Monoclinic MnCu3Fe2Ge6 from first principles

This crystal was built from Mn2FeGe3 (Cmmm) by replacing 75% of the Mn by Cu in an ordered pattern.

The geometry is from r2SCAN (VASP, 500 eV cutoff) under symmetry constraints. Values from PBEsol (Quantum ESPRESSO) and the machine-learned potential PET-OMat-S follow a separate relaxation.

Computing times, on virtual CPUs of a shared Intel Xeon server
Method | k-points | One run
r2SCAN (VASP) | 7×7×7 | not given
PBEsol (Quantum ESPRESSO) | 7×7×7 | 19 min on 16 CPUs
PET-OMat-S | n/a | under 1 s on 1 CPU
One run is the wall time to compute the 12-atom cell from scratch, at fixed geometry with those k-points, plus any analysis of its bands, orbitals and charges, which differs between methods.

r2SCAN tends to overstate a metal's moments. The formation energy's elemental references include antiferromagnetic fcc Mn. The density of states is a broadened average over interpolated bands, and can be 20% or more from the value at the Fermi level itself. The spins were started parallel, and another order may lie lower.

The crystal is monoclinic (C2/m). Its primitive cell in POSCAR format:
MnCu3Fe2Ge6
1.0
-4.9488 -0.0276 0
2.45 -4.4634 4.0859
2.4989 4.4909 4.0859
Cu Mn Fe Ge
3 1 2 6
Direct
0.75 0.75 0.25
0.25 0.25 0.75
0.25 0.75 0.25
0.75 0.25 0.75
0.9932 0.9976 0.0024
0.5068 0.5024 0.4976
0.4939 0.0029 0.9971
0.0061 0.4971 0.5029
0.7591 0.596 0.9017
0.2614 0.0983 0.404
0.7409 0.904 0.5983
0.2386 0.4017 0.096

At 0 K, PET-OMat-S finds no imaginary vibration in a supercell of 24 atoms. In r2SCAN it is unstable against its elements.

Formation energy (eV/atom): r2SCAN gives 0.110, PBEsol gives −0.025, PET-OMat-S gives 0.016
Spin moment per atom (μB): r2SCAN gives 0.50, PBEsol gives 0.25
Volume per atom (Å³): r2SCAN gives 15.09, PBEsol gives 14.36, PET-OMat-S gives 15.09
Bulk modulus (GPa): PET-OMat-S gives 103
Density of states within 0.4 eV of E_F (states/eV per atom): r2SCAN gives 0.47, PBEsol gives 0.62

It has no band gap in r2SCAN.